Relaxed structures: WO3

One point defect at a time was put into WO3: O vacancy (site 1 of 2); O vacancy (site 2 of 2); W vacancy. The perfect cell has 24 atoms. Its lattice was held, and the atoms relaxed.

A neutral O vacancy (site 1 of 2) in WO3 (P6/mmm), 24-atom cell, spin-polarized, relaxed in PBEsol (GPAW):
23
Lattice="6.4019 0 -3.6961 -6.4019 0 -3.6961 0 7.6027 0" pbc="T T T"
W 3.026 0 -5.531
W -3.127 3.801 -5.416
W 3.247 3.801 -5.44
O 1.201 0 -5.312
O -1.408 0 -4.967
O -1.35 3.801 -4.993
O 1.397 3.801 -4.972
W 0.099 0 -3.841
O 3.635 0 -3.768
O -3.598 0 -3.703
O -0.015 1.869 -3.676
O -3.649 3.801 -3.666
O 3.685 3.801 -3.673
O -0.015 5.734 -3.676
W 0.067 3.801 -3.604
O 1.322 0 -2.432
O -1.358 3.801 -2.353
O 1.379 3.801 -2.341
W 3.195 0 -1.858
O -3.176 1.869 -1.851
O 3.197 1.898 -1.855
O -3.176 5.734 -1.851
O 3.197 5.705 -1.855

A neutral O vacancy (site 2 of 2) in WO3 (P6/mmm), 24-atom cell, relaxed in PBEsol (GPAW):
{"group": "Cmmm", "cell": {"a": 7.392, "b": 12.804, "c": 7.603}, "sites": [["O", "2b", 0, 0.5, 0], ["O", "4e", 0.25, 0.25, 0], ["O", "4f", 0.25, 0.25, 0.5], ["O", "8n", 0, 0.2147, 0.2506], ["O", "16r", 0.1756, 0.3949, 0.2591], ["W", "4l", 0, 0.5, 0.2355], ["W", "8m", 0.25, 0.25, 0.2519]]}

A neutral W vacancy in WO3 (P6/mmm), 24-atom cell, spin-polarized, relaxed in PBEsol (GPAW):
{"group": "Cmmm", "cell": {"a": 7.392, "b": 12.804, "c": 7.603}, "sites": [["O", "4i", 0, 0.1976, 0], ["O", "4j", 0, 0.2147, 0.5], ["O", "4l", 0, 0.5, 0.2643], ["O", "8m", 0.25, 0.25, 0.2434], ["O", "8p", 0.0894, 0.3832, 0], ["O", "8q", 0.1828, 0.3899, 0.5], ["W", "2c", 0, 0.5, 0.5], ["W", "4e", 0.25, 0.25, 0], ["W", "4f", 0.25, 0.25, 0.5]]}
